Relaxed structures: BaSrNb2O6

One point defect at a time was put into BaSrNb2O6: O vacancy (site 2 of 3); O vacancy (site 3 of 3); Nb vacancy. The perfect cell has 30 atoms. Its lattice was held, and the atoms relaxed.

A neutral O vacancy (site 2 of 3) in BaSrNb2O6 (P4/mmm), 30-atom cell, relaxed in PBEsol (Quantum ESPRESSO):
{"group": "Cmmm", "cell": {"a": 5.727, "b": 17.18, "c": 8.094}, "sites": [["Ba", "2d", 0, 0, 0.5], ["Ba", "4j", 0, 0.3348, 0.5], ["Nb", "4l", 0, 0.5, 0.2407], ["Nb", "8n", 0, 0.1665, 0.2482], ["O", "2c", 0, 0.5, 0.5], ["O", "4i", 0, 0.1718, 0], ["O", "4j", 0, 0.1635, 0.5], ["O", "8m", 0.25, 0.25, 0.2495], ["O", "16r", 0.2497, 0.4168, 0.237], ["Sr", "2a", 0, 0, 0], ["Sr", "4i", 0, 0.3309, 0]]}

A neutral O vacancy (site 3 of 3) in BaSrNb2O6 (P4/mmm), 30-atom cell, relaxed in PBEsol (Quantum ESPRESSO):
{"group": "Cmmm", "cell": {"a": 5.727, "b": 17.18, "c": 8.094}, "sites": [["Ba", "2d", 0, 0, 0.5], ["Ba", "4j", 0, 0.3324, 0.5], ["Nb", "4l", 0, 0.5, 0.2459], ["Nb", "8n", 0, 0.1663, 0.2457], ["O", "2b", 0, 0.5, 0], ["O", "4i", 0, 0.1636, 0], ["O", "4j", 0, 0.1685, 0.5], ["O", "8m", 0.25, 0.25, 0.2389], ["O", "16r", 0.2496, 0.4168, 0.2466], ["Sr", "2a", 0, 0, 0], ["Sr", "4i", 0, 0.3332, 0]]}

A neutral Nb vacancy in BaSrNb2O6 (P4/mmm), 30-atom cell, relaxed in PBEsol (Quantum ESPRESSO):
29
Lattice="-4.0492 -4.0492 0 0 0 -8.0943 8.0985 -4.0492 0" pbc="T T T"
Sr 4.215 -4.265 -7.903
Sr -0.219 -3.88 -7.903
Sr 7.99 -4.154 -7.824
O 3.889 -6.128 -6.299
O -2.082 -4.206 -6.299
O 5.952 -3.883 -6.188
O 0.162 -2.143 -6.188
Nb 2.037 -6.07 -6.058
O 0.014 -5.919 -6.072
O 2.176 -4.031 -6.072
Nb 2.024 -2.009 -6.058
Ba 8.041 -4.103 -4.162
O 2.088 -6.092 -4.055
Ba 4.18 -4.182 -4.12
Ba -0.136 -3.915 -4.12
O 2.003 -1.957 -4.055
O 6.154 -5.99 -3.829
O -0.011 -6.056 -2.159
O 2.039 -4.057 -2.159
Nb 1.956 -6.069 -1.965
O 6.007 -3.99 -1.961
O 0.056 -2.088 -1.961
Nb 2.026 -2.09 -1.965
O 4.003 -6.101 -1.884
Nb 6.007 -6.137 -1.928
O -2.055 -4.092 -1.884
O 1.846 -5.913 -0.054
O 6.258 -5.887 -0.102
O 2.182 -2.2 -0.054
